Monoclinic La2Ru2Ga2C from first principles

The starting structure is a calculated one from the Alexandria database (agm004544887).

Structure relaxed by r2SCAN in our DFT code. Also run on that structure: the hybrid HSE06 (our DFT code). Relaxed separately: PBEsol (our DFT code) and the machine-learned potential MACE-MPA-0.

Computing times, on virtual CPUs of a shared AMD EPYC server
Method | k-points | One run
r2SCAN (our DFT code) | 9×9×6 | 98 s on 1 CPU
r2SCAN (VASP) | 9×9×6 | not given
PBEsol (our DFT code) | 9×9×6 | 65 s on 1 CPU
r2SCAN+SOC (our DFT code) | 9×9×6 | 73 s on 4 CPUs
HSE06 (our DFT code) | 9×9×6 | 2 min on 8 CPUs
MACE-MPA-0 | n/a | under 1 s on 1 CPU
One run is the wall time to compute the 7-atom cell from scratch, at fixed geometry with those k-points, plus any analysis of its bands, orbitals and charges, which differs between methods.

The formation energy's elemental references include diamond-cubic C. HSE06 tends to make a metal's bands too wide and its moments too large, so a GGA is often nearer to measurement. The density of states is a broadened average over interpolated bands, and can be 20% or more from the value at the Fermi level itself.

Monoclinic, C2/m (No. 12), with a = 11.507 Å, b = 4.275 Å, c = 7.438 Å, β = 130.1°
C 2a (0, 0, 0)
Ga 4i (0.1681, 0, 0.726)
Ru 4i (0.1930, 0, 0.088)
La 4i (0.5577, 0, 0.292)

Property | Method and value
Formation energy (eV/atom) | r2SCAN gives −0.619, PBEsol gives −0.505, MACE-MPA-0 gives −0.548
Volume per atom (Å³) | r2SCAN gives 19.99, PBEsol gives 19.13, MACE-MPA-0 gives 19.88
Bulk modulus (GPa) | PBEsol gives 88, MACE-MPA-0 gives 74
Density of states at E_F (states/eV per atom) | r2SCAN gives 0.47, HSE06 gives 0.36, PBEsol gives 0.58
Shear modulus (GPa) | PBEsol gives 38, MACE-MPA-0 gives 28
Debye temperature from elasticity (K) | PBEsol gives 274, MACE-MPA-0 gives 238
Highest phonon at Γ (cm⁻¹) | PBEsol gives 846, MACE-MPA-0 gives 715

It has no band gap in r2SCAN, and the states at the Fermi level are mainly La d and Ru d. It has none in HSE06 either.

At 0 K, PBEsol finds no imaginary vibration at the zone centre.